Crystal record: Hf4NbC4 (I4/m)

The starting structure is a calculated one from the Alexandria database (agm006044763).

How was it computed?
We optimised the atoms and lattice with plane-wave r2SCAN in VASP, keeping the symmetry. For comparison we relaxed it with PBEsol (VASP) and the machine-learned potential PET-MAD-S 1.6.

Computing times, on virtual CPUs of a shared Intel Xeon server
Method | k-points | One run
r2SCAN (VASP) | 9×9×9 | not given
r2SCAN (GPAW) | 9×9×9 | 5 min on 8 CPUs
PBEsol (VASP) | 9×9×9 | not given
OFR2 (VASP) | 9×9×9 | not given
TPSS (VASP) | 9×9×9 | not given
PET-MAD-S 1.6 | n/a | under 1 s on 1 CPU
PBEsol+DMFT (w2dynamics) | 8×8×8 | not given
One run is the wall time to compute the 9-atom cell from scratch, at fixed geometry with those k-points, plus any analysis of its bands, orbitals and charges, which differs between methods. DMFT's k-points and times are for primitive cells, which can have fewer atoms, and one run covers its bands and all the iterations of its loop.

The formation energy's elemental references include diamond-cubic C. The density of states is a broadened average over interpolated bands, and can be 20% or more from the value at the Fermi level itself.

What does the calculation predict?
Property | Method and value
Formation energy (eV/atom) | r2SCAN gives −0.987, PBEsol gives −0.876, PET-MAD-S 1.6 gives −0.970
Volume per atom (Å³) | r2SCAN gives 13.50, PBEsol gives 13.23, PET-MAD-S 1.6 gives 13.44
Bulk modulus (GPa) | PET-MAD-S 1.6 gives 189
Density of states at E_F (states/eV per atom) | r2SCAN gives 0.42, PBEsol gives 0.42

It has no band gap in r2SCAN, and the states at the Fermi level are mainly Hf d and Nb d. Dynamical mean-field theory (PBEsol+DMFT in w2dynamics; U = 3 eV and J = 0.48 eV on Nb d) describes the paramagnet at 600 K. Such results depend on U and J. The paramagnet is a Fermi liquid. It has a mass enhancement of 1.1 and no large unscreened d moment.

What is known of its stability?
At 0 K, PET-MAD-S 1.6 finds no imaginary vibration in a supercell of 72 atoms.

Where are the atoms?
Tetragonal, I4/m (No. 87), with a = 7.256 Å, c = 4.616 Å
C 8h (0.295, 0.096, 0)
Nb 2a (0, 0, 0)
Hf 8h (0.191, 0.391, 0)